Relaxed structures: Au2O3

A uniaxial stress strained Au2O3 along [001]. Positive strain is tensile. The atoms and the rest of the lattice relaxed, so that the only stress is the imposed one.

Au2O3 (Fdd2), +0.8% uniaxial strain along [001], relaxed in PBEsol (VASP):
{"group": "Fdd2", "cell": {"a": 10.443, "b": 12.794, "c": 3.941}, "sites": [["Au", "16b", 0.1165, 0.2958, 0.0049], ["O", "8a", 0, 0, 0.4388], ["O", "16b", 0.0171, 0.1678, 0.8721]]}

Au2O3 (Fdd2), +1.6% uniaxial strain along [001], relaxed in PBEsol (VASP):
{"group": "Fdd2", "cell": {"a": 10.416, "b": 12.772, "c": 3.972}, "sites": [["Au", "16b", 0.1164, 0.2043, 0.4952], ["O", "8a", 0, 0, 0.5599], ["O", "16b", 0.0166, 0.3322, 0.6284]]}

Au2O3 (Fdd2), +2.4% uniaxial strain along [001], relaxed in PBEsol (VASP):
{"group": "Fdd2", "cell": {"a": 10.39, "b": 12.751, "c": 4.003}, "sites": [["Au", "16b", 0.1163, 0.2957, 0.0048], ["O", "8a", 0, 0, 0.4414], ["O", "16b", 0.0161, 0.1677, 0.871]]}

Au2O3 (Fdd2), +2.4% uniaxial strain along [001], other dimensions held, relaxed in PBEsol (VASP):
{"group": "Fdd2", "cell": {"a": 10.47, "b": 12.815, "c": 4.003}, "sites": [["Au", "16b", 0.1161, 0.2957, 0.0048], ["O", "8a", 0, 0, 0.4451], ["O", "16b", 0.0172, 0.1679, 0.8691]]}
